Relaxed structures: CrIr3

One point defect at a time was put into CrIr3: Ir vacancy (site 1 of 2); Ir vacancy (site 2 of 2). The perfect cell has 32 atoms. Its lattice was held, and the atoms relaxed.

CrIr3 (Pmmn), relaxed in PBEsol:
{"group": "Pmmn", "origin": 2, "cell": {"a": 4.252, "b": 5.377, "c": 4.669}, "sites": [["Cr", "2a", 0.25, 0.25, 0.8324], ["Ir", "2b", 0.25, 0.75, 0.8403], ["Ir", "4e", 0.25, 0.0005, 0.3294]]}

CrIr3 (Pmmn), relaxed in r2SCAN+rVV10:
{"group": "Pmmn", "origin": 2, "cell": {"a": 4.255, "b": 5.383, "c": 4.673}, "sites": [["Cr", "2a", 0.25, 0.25, 0.832], ["Ir", "2b", 0.25, 0.75, 0.8405], ["Ir", "4e", 0.25, 0.0007, 0.3292]]}

A neutral Ir vacancy (site 1 of 2) in CrIr3 (Pmmn), 32-atom cell, spin-polarized, relaxed in r2SCAN:
{"group": "Imm2", "cell": {"a": 8.531, "b": 10.798, "c": 9.373}, "sites": [["Cr", "4c", 0.2465, 0, 0.3293], ["Cr", "4c", 0.2489, 0, 0.8368], ["Cr", "4d", 0, 0.2468, 0.1652], ["Cr", "4d", 0, 0.2487, 0.6673], ["Ir", "2a", 0, 0, 0.6686], ["Ir", "2b", 0, 0.5, 0.1699], ["Ir", "2b", 0, 0.5, 0.6686], ["Ir", "4d", 0, 0.1235, 0.9155], ["Ir", "4d", 0, 0.126, 0.4147], ["Ir", "4d", 0, 0.3744, 0.9142], ["Ir", "4d", 0, 0.3759, 0.4143], ["Ir", "8e", 0.2477, 0.1229, 0.0859], ["Ir", "8e", 0.2491, 0.2488, 0.3307], ["Ir", "8e", 0.2497, 0.3751, 0.0854]]}

A neutral Ir vacancy (site 1 of 2) in CrIr3 (Pmmn), 32-atom cell, spin-polarized, relaxed in PBEsol:
{"group": "Imm2", "cell": {"a": 8.504, "b": 10.754, "c": 9.337}, "sites": [["Cr", "4c", 0.248, 0, 0.8371], ["Cr", "4c", 0.2486, 0, 0.3282], ["Cr", "4d", 0, 0.2477, 0.1665], ["Cr", "4d", 0, 0.249, 0.6651], ["Ir", "2a", 0, 0, 0.6704], ["Ir", "2b", 0, 0.5, 0.1703], ["Ir", "2b", 0, 0.5, 0.6694], ["Ir", "4d", 0, 0.1242, 0.9163], ["Ir", "4d", 0, 0.1247, 0.4115], ["Ir", "4d", 0, 0.3749, 0.9131], ["Ir", "4d", 0, 0.3755, 0.4151], ["Ir", "8e", 0.2467, 0.123, 0.0895], ["Ir", "8e", 0.2495, 0.3752, 0.0843], ["Ir", "8e", 0.2496, 0.2496, 0.3297]]}

A neutral Ir vacancy (site 1 of 2) in CrIr3 (Pmmn), 32-atom cell, spin-polarized, relaxed in r2SCAN+rVV10:
{"group": "Imm2", "cell": {"a": 8.511, "b": 10.766, "c": 9.346}, "sites": [["Cr", "4c", 0.2464, 0.5, 0.3292], ["Cr", "4c", 0.2488, 0.5, 0.837], ["Cr", "4d", 0, 0.2513, 0.667], ["Cr", "4d", 0, 0.2533, 0.1653], ["Ir", "2a", 0, 0, 0.17], ["Ir", "2a", 0, 0, 0.6687], ["Ir", "2b", 0, 0.5, 0.6688], ["Ir", "4d", 0, 0.1241, 0.4144], ["Ir", "4d", 0, 0.1255, 0.9142], ["Ir", "4d", 0, 0.3741, 0.4142], ["Ir", "4d", 0, 0.3766, 0.9156], ["Ir", "8e", 0.2476, 0.3771, 0.0862], ["Ir", "8e", 0.2493, 0.2509, 0.3307], ["Ir", "8e", 0.2498, 0.1249, 0.0853]]}

A neutral Ir vacancy (site 2 of 2) in CrIr3 (Pmmn), 32-atom cell, relaxed in r2SCAN:
31
Lattice="-4.2657 -5.3988 -4.6867 4.2657 5.3988 -4.6867 4.2657 -5.3988 4.6867" pbc="T T T"
Ir 0.012 -1.328 -7.842
Ir 2.133 -1.35 -6.235
Ir 0.002 -2.71 -5.434
Ir 2.133 0.035 -3.985
Ir -2.133 -5.377 -3.911
Ir 2.133 -5.386 -3.931
Cr 2.133 -2.697 -3.89
Cr 2.133 2.686 -3.919
Ir -0.012 -6.726 -3.155
Ir 4.262 1.348 -3.155
Ir -0.014 -4.041 -3.099
Ir 4.28 -4.041 -3.099
Ir 0.009 -1.352 -3.141
Ir 4.257 -1.352 -3.141
Ir 2.133 -6.77 -1.555
Ir 2.133 1.346 -1.551
Ir 2.133 -4.046 -1.535
Ir 2.133 -1.362 -1.523
Ir 6.398 -1.351 -1.544
Ir 6.398 1.343 -1.543
Cr -0.015 -5.36 -0.794
Cr 4.281 -5.36 -0.794
Ir -0.048 -2.769 -0.754
Ir 4.314 -2.769 -0.754
Cr 0.005 0.002 -0.775
Cr 4.261 0.002 -0.775
Ir -0.002 -8.109 -0.747
Ir 2.133 -5.404 0.733
Cr 2.133 -2.688 0.75
Cr 2.133 -8.094 0.81
Ir 4.27 -4.051 1.532

A neutral Ir vacancy (site 2 of 2) in CrIr3 (Pmmn), 32-atom cell, relaxed in PBEsol:
31
Lattice="-4.252 -5.3771 -4.6686 4.252 5.3771 -4.6686 4.252 -5.3771 4.6686" pbc="T T T"
Ir 0.011 -1.325 -7.808
Ir 2.126 -1.341 -6.212
Ir 0.004 -2.698 -5.414
Ir 2.126 0.031 -3.965
Ir -2.126 -5.357 -3.897
Ir 2.126 -5.365 -3.916
Cr 2.126 -2.687 -3.877
Cr 2.126 2.678 -3.901
Ir -0.011 -6.702 -3.139
Ir -0.015 -4.025 -3.088
Ir 4.267 -4.025 -3.088
Ir 0.006 -1.349 -3.128
Ir 4.246 -1.349 -3.128
Ir 4.247 1.344 -3.143
Ir 2.126 -6.741 -1.549
Ir 2.126 -4.032 -1.532
Ir 2.126 -1.354 -1.522
Ir 6.378 -1.349 -1.538
Ir 2.126 1.341 -1.544
Ir 6.378 1.337 -1.54
Cr -0.011 -5.344 -0.79
Cr 4.263 -5.343 -0.79
Ir -0.042 -2.751 -0.754
Ir 4.294 -2.751 -0.754
Cr 0.004 0.001 -0.772
Cr 4.248 0.001 -0.772
Ir -0.004 -8.075 -0.745
Ir 2.126 -5.381 0.734
Cr 2.126 -8.061 0.8
Cr 2.126 -2.678 0.751
Ir 4.257 -4.033 1.525

A neutral Ir vacancy (site 2 of 2) in CrIr3 (Pmmn), 32-atom cell, relaxed in r2SCAN+rVV10:
31
Lattice="-4.2553 -5.3832 -4.673 4.2553 5.3832 -4.673 4.2553 -5.3832 4.673" pbc="T T T"
Ir 0.011 -1.325 -7.819
Ir 2.128 -1.344 -6.218
Ir 0.003 -2.702 -5.418
Ir 2.128 0.038 -3.975
Ir -2.128 -5.361 -3.898
Ir 2.128 -5.37 -3.919
Cr 2.128 -2.69 -3.878
Cr 2.128 2.677 -3.908
Ir -0.011 -6.708 -3.146
Ir -0.016 -4.03 -3.089
Ir 4.272 -4.03 -3.089
Ir 0.01 -1.348 -3.132
Ir 4.246 -1.348 -3.132
Ir 4.252 1.344 -3.144
Ir 2.128 -6.75 -1.55
Ir 2.128 -4.035 -1.532
Ir 2.128 -1.358 -1.518
Ir 6.383 -1.349 -1.541
Ir 2.128 1.342 -1.547
Ir 6.383 1.339 -1.539
Cr -0.016 -5.345 -0.793
Cr 4.271 -5.345 -0.793
Ir -0.049 -2.761 -0.753
Ir 4.304 -2.761 -0.753
Cr 0.005 0.002 -0.773
Cr 4.251 0.002 -0.773
Ir -0.003 -8.085 -0.745
Ir 2.128 -5.388 0.731
Cr 2.128 -2.68 0.748
Cr 2.128 -8.071 0.81
Ir 4.258 -4.039 1.529
